Relaxed structures: TiN

Films of TiN with (001) faces were cut to different thicknesses. Each has the bulk's composition, and bare surfaces. The in-plane lattice was held at the bulk's, and all atoms relaxed.

The (001) surface of TiN (Fm-3m), 14.7 Å film, relaxed in PBEsol (Quantum ESPRESSO):
14
Lattice="2.9731 0 0 0 2.9731 0 0 0 25.6187" pbc="T T F"
N 0 0 6.439
Ti 1.487 1.487 6.606
Ti 0 0 8.606
N 1.487 1.487 8.592
N 0 0 10.707
Ti 1.487 1.487 10.703
Ti 0 0 12.809
N 1.487 1.487 12.809
N 0 0 14.911
Ti 1.487 1.487 14.916
Ti 0 0 17.013
N 1.487 1.487 17.027
Ti 1.487 1.487 19.012
N 0 0 19.18

The (001) surface of TiN (Fm-3m), 18.9 Å film, relaxed in PBEsol (Quantum ESPRESSO):
18
Lattice="2.9731 0 0 0 2.9731 0 0 0 29.825" pbc="T T F"
N 0 0 6.447
Ti 1.487 1.487 6.623
Ti 0 0 8.627
N 1.487 1.487 8.59
N 0 0 10.728
Ti 1.487 1.487 10.68
Ti 0 0 12.831
N 1.487 1.487 12.795
N 0 0 14.912
Ti 1.487 1.487 14.912
Ti 0 0 16.994
N 1.487 1.487 17.03
N 0 0 19.097
Ti 1.487 1.487 19.145
Ti 0 0 21.198
N 1.487 1.487 21.235
Ti 1.487 1.487 23.202
N 0 0 23.378
